Relaxed structures: GeO2

In GeO2, a fraction x of the Ge atoms was replaced by V. Every composition used one cell of 12 atoms with 4 of these sites, and the atoms and the lattice relaxed.

GeO2 (P42/mnm), relaxed in SCAN (VASP):
{"group": "P4_2/mnm", "cell": {"a": 4.422, "c": 2.889}, "sites": [["Ge", "2a", 0, 0, 0], ["O", "4f", 0.1941, 0.8059, 0.5]]}

VGe3O8 (Immm), spin-polarized, relaxed in PBEsol (VASP):
{"group": "Immm", "cell": {"a": 5.833, "b": 6.24, "c": 6.274}, "sites": [["Ge", "2b", 0, 0.5, 0.5], ["Ge", "4f", 0.2499, 0, 0.5], ["O", "4i", 0, 0, 0.3043], ["O", "4j", 0, 0.5, 0.1934], ["O", "8n", 0.2469, 0.3049, 0.5], ["V", "2a", 0, 0, 0]]}

VGeO4 (I41md), spin-polarized, relaxed in SCAN (VASP):
{"group": "I4_1md", "cell": {"a": 6.25, "c": 5.911}, "sites": [["Ge", "4a", 0, 0, 0.2486], ["O", "8b", 0, 0.1943, 0.4947], ["O", "8b", 0, 0.1987, 0.0073], ["V", "4a", 0, 0, 0.7474]]}

V3GeO8 (Immm), spin-polarized, relaxed in PBEsol (VASP):
{"group": "Immm", "cell": {"a": 5.73, "b": 6.325, "c": 6.392}, "sites": [["Ge", "2d", 0, 0.5, 0], ["O", "4i", 0, 0, 0.2027], ["O", "4j", 0, 0.5, 0.3059], ["O", "8n", 0.2455, 0.3029, 0], ["V", "2c", 0, 0, 0.5], ["V", "4e", 0.2437, 0, 0]]}
